Relaxed structures: HfFe5

Hydrostatic pressure was applied to HfFe5. The atoms and the lattice relaxed at each pressure.

HfFe5 (F-43m), spin-polarized, relaxed in optPBE-vdW (VASP):
{"group": "F-43m", "cell": {"a": 6.807}, "sites": [["Fe", "4d", 0.25, 0.25, 0.75], ["Fe", "16e", 0.1244, 0.1244, 0.3756], ["Hf", "4a", 0, 0, 0]]}

HfFe5 (F-43m), spin-polarized, relaxed in r2SCAN+rVV10 (our DFT code):
{"group": "F-43m", "cell": {"a": 6.814}, "sites": [["Fe", "4d", 0.25, 0.25, 0.75], ["Fe", "16e", 0.1245, 0.1245, 0.3755], ["Hf", "4a", 0, 0, 0]]}

HfFe5 (F-43m), at 2.5 GPa, spin-polarized, relaxed in r2SCAN (our DFT code):
{"group": "F-43m", "cell": {"a": 6.806}, "sites": [["Fe", "4d", 0.25, 0.25, 0.75], ["Fe", "16e", 0.1245, 0.1245, 0.3755], ["Hf", "4a", 0, 0, 0]]}

HfFe5 (F-43m), at 2.5 GPa, spin-polarized, relaxed in PBEsol (our DFT code):
{"group": "F-43m", "cell": {"a": 6.666}, "sites": [["Fe", "4c", 0.25, 0.25, 0.25], ["Fe", "16e", 0.1242, 0.1242, 0.6242], ["Hf", "4a", 0, 0, 0]]}

HfFe5 (F-43m), at 2.5 GPa, spin-polarized, relaxed in optPBE-vdW (VASP):
{"group": "F-43m", "cell": {"a": 6.772}, "sites": [["Fe", "4c", 0.25, 0.25, 0.25], ["Fe", "16e", 0.1243, 0.1243, 0.6243], ["Hf", "4a", 0, 0, 0]]}

HfFe5 (F-43m), at 2.5 GPa, spin-polarized, relaxed in LDA (VASP):
{"group": "F-43m", "cell": {"a": 6.565}, "sites": [["Fe", "4c", 0.25, 0.25, 0.25], ["Fe", "16e", 0.1242, 0.1242, 0.6242], ["Hf", "4a", 0, 0, 0]]}

HfFe5 (F-43m), at 2.5 GPa, spin-polarized, relaxed in r2SCAN+rVV10 (our DFT code):
{"group": "F-43m", "cell": {"a": 6.783}, "sites": [["Fe", "4d", 0.25, 0.25, 0.75], ["Fe", "16e", 0.1245, 0.1245, 0.3755], ["Hf", "4a", 0, 0, 0]]}

HfFe5 (F-43m), at 2.5 GPa, spin-polarized, relaxed in HSE06 (our DFT code):
{"group": "F-43m", "cell": {"a": 6.893}, "sites": [["Fe", "4c", 0.25, 0.25, 0.25], ["Fe", "16e", 0.1245, 0.1245, 0.6245], ["Hf", "4a", 0, 0, 0]]}

HfFe5 (F-43m), at 5 GPa, spin-polarized, relaxed in r2SCAN (our DFT code):
{"group": "F-43m", "cell": {"a": 6.776}, "sites": [["Fe", "4c", 0.25, 0.25, 0.25], ["Fe", "16e", 0.1245, 0.1245, 0.6245], ["Hf", "4a", 0, 0, 0]]}

HfFe5 (F-43m), at 5 GPa, spin-polarized, relaxed in PBEsol (our DFT code):
{"group": "F-43m", "cell": {"a": 6.638}, "sites": [["Fe", "4d", 0.25, 0.25, 0.75], ["Fe", "16e", 0.1242, 0.1242, 0.3758], ["Hf", "4a", 0, 0, 0]]}

HfFe5 (F-43m), at 5 GPa, spin-polarized, relaxed in optPBE-vdW (VASP):
{"group": "F-43m", "cell": {"a": 6.739}, "sites": [["Fe", "4c", 0.25, 0.25, 0.25], ["Fe", "16e", 0.1243, 0.1243, 0.6243], ["Hf", "4a", 0, 0, 0]]}

HfFe5 (F-43m), at 5 GPa, spin-polarized, relaxed in LDA (VASP):
{"group": "F-43m", "cell": {"a": 6.541}, "sites": [["Fe", "4d", 0.25, 0.25, 0.75], ["Fe", "16e", 0.1242, 0.1242, 0.3758], ["Hf", "4a", 0, 0, 0]]}

HfFe5 (F-43m), at 5 GPa, spin-polarized, relaxed in r2SCAN+rVV10 (our DFT code):
{"group": "F-43m", "cell": {"a": 6.754}, "sites": [["Fe", "4d", 0.25, 0.25, 0.75], ["Fe", "16e", 0.1245, 0.1245, 0.3755], ["Hf", "4a", 0, 0, 0]]}

HfFe5 (F-43m), at 5 GPa, spin-polarized, relaxed in HSE06 (our DFT code):
{"group": "F-43m", "cell": {"a": 6.859}, "sites": [["Fe", "4d", 0.25, 0.25, 0.75], ["Fe", "16e", 0.1245, 0.1245, 0.3755], ["Hf", "4a", 0, 0, 0]]}

HfFe5 (F-43m), at 7.5 GPa, spin-polarized, relaxed in r2SCAN (our DFT code):
{"group": "F-43m", "cell": {"a": 6.747}, "sites": [["Fe", "4c", 0.25, 0.25, 0.25], ["Fe", "16e", 0.1245, 0.1245, 0.6245], ["Hf", "4a", 0, 0, 0]]}

HfFe5 (F-43m), at 7.5 GPa, spin-polarized, relaxed in PBEsol (our DFT code):
{"group": "F-43m", "cell": {"a": 6.613}, "sites": [["Fe", "4c", 0.25, 0.25, 0.25], ["Fe", "16e", 0.1241, 0.1241, 0.6241], ["Hf", "4a", 0, 0, 0]]}

HfFe5 (F-43m), at 7.5 GPa, spin-polarized, relaxed in optPBE-vdW (VASP):
{"group": "F-43m", "cell": {"a": 6.708}, "sites": [["Fe", "4d", 0.25, 0.25, 0.75], ["Fe", "16e", 0.1243, 0.1243, 0.3757], ["Hf", "4a", 0, 0, 0]]}

HfFe5 (F-43m), at 7.5 GPa, spin-polarized, relaxed in LDA (VASP):
{"group": "F-43m", "cell": {"a": 6.517}, "sites": [["Fe", "4c", 0.25, 0.25, 0.25], ["Fe", "16e", 0.1242, 0.1242, 0.6242], ["Hf", "4a", 0, 0, 0]]}

HfFe5 (F-43m), at 7.5 GPa, spin-polarized, relaxed in r2SCAN+rVV10 (our DFT code):
{"group": "F-43m", "cell": {"a": 6.726}, "sites": [["Fe", "4c", 0.25, 0.25, 0.25], ["Fe", "16e", 0.1245, 0.1245, 0.6245], ["Hf", "4a", 0, 0, 0]]}

HfFe5 (F-43m), at 7.5 GPa, spin-polarized, relaxed in HSE06 (our DFT code):
{"group": "F-43m", "cell": {"a": 6.828}, "sites": [["Fe", "4c", 0.25, 0.25, 0.25], ["Fe", "16e", 0.1245, 0.1245, 0.6245], ["Hf", "4a", 0, 0, 0]]}
